Relaxed structures: InGa3Se3S

One point defect at a time was put into InGa3Se3S: Se vacancy (site 1 of 3); S-on-Se antisite (site 1 of 3). The perfect cell has 32 atoms. Its lattice was held, and the atoms relaxed.

A neutral Se vacancy (site 1 of 3) in InGa3Se3S (P3m1), 32-atom cell, relaxed in PBE+D3(BJ) (GPAW):
{"group": "P3m1", "cell": {"a": 7.596, "c": 16.02}, "sites": [["Ga", "1a", 0, 0, 0.1688], ["Ga", "1c", "2/3", "1/3", 0.6684], ["Ga", "1c", "2/3", "1/3", 0.8214], ["Ga", "3d", 0.0005, 0.5002, 0.1703], ["Ga", "3d", 0.153, 0.3061, 0.6692], ["Ga", "3d", 0.1639, 0.3277, 0.8245], ["In", "1a", 0, 0, 0.3322], ["In", "3d", 0.0005, 0.5003, 0.334], ["S", "1c", "2/3", "1/3", 0.4102], ["S", "3d", 0.1657, 0.3313, 0.4107], ["Se", "1a", 0, 0, 0.9026], ["Se", "1c", "2/3", "1/3", 0.0969], ["Se", "3d", 0.0032, 0.5016, 0.5993], ["Se", "3d", 0.1672, 0.3343, 0.096], ["Se", "3d", 0.5004, 0.0009, 0.8959]]}

A neutral S-on-Se antisite (site 1 of 3) in InGa3Se3S (P3m1), 32-atom cell, relaxed in PBE+D3(BJ) (GPAW):
{"group": "P3m1", "cell": {"a": 7.596, "c": 16.02}, "sites": [["Ga", "1a", 0, 0, 0.1689], ["Ga", "1c", "2/3", "1/3", 0.6715], ["Ga", "1c", "2/3", "1/3", 0.8245], ["Ga", "3d", 0.0002, 0.5001, 0.1688], ["Ga", "3d", 0.1642, 0.3285, 0.6711], ["Ga", "3d", 0.166, 0.3321, 0.8244], ["In", "1a", 0, 0, 0.3325], ["In", "3d", 0.0004, 0.5002, 0.3323], ["S", "1a", 0, 0, 0.6073], ["S", "1c", "2/3", "1/3", 0.4088], ["S", "3d", 0.1666, 0.3331, 0.4094], ["Se", "1a", 0, 0, 0.8989], ["Se", "1c", "2/3", "1/3", 0.0953], ["Se", "3d", 0.0005, 0.5002, 0.8977], ["Se", "3d", 0.1666, 0.3333, 0.0951], ["Se", "3d", 0.5001, 0.0002, 0.5985]]}
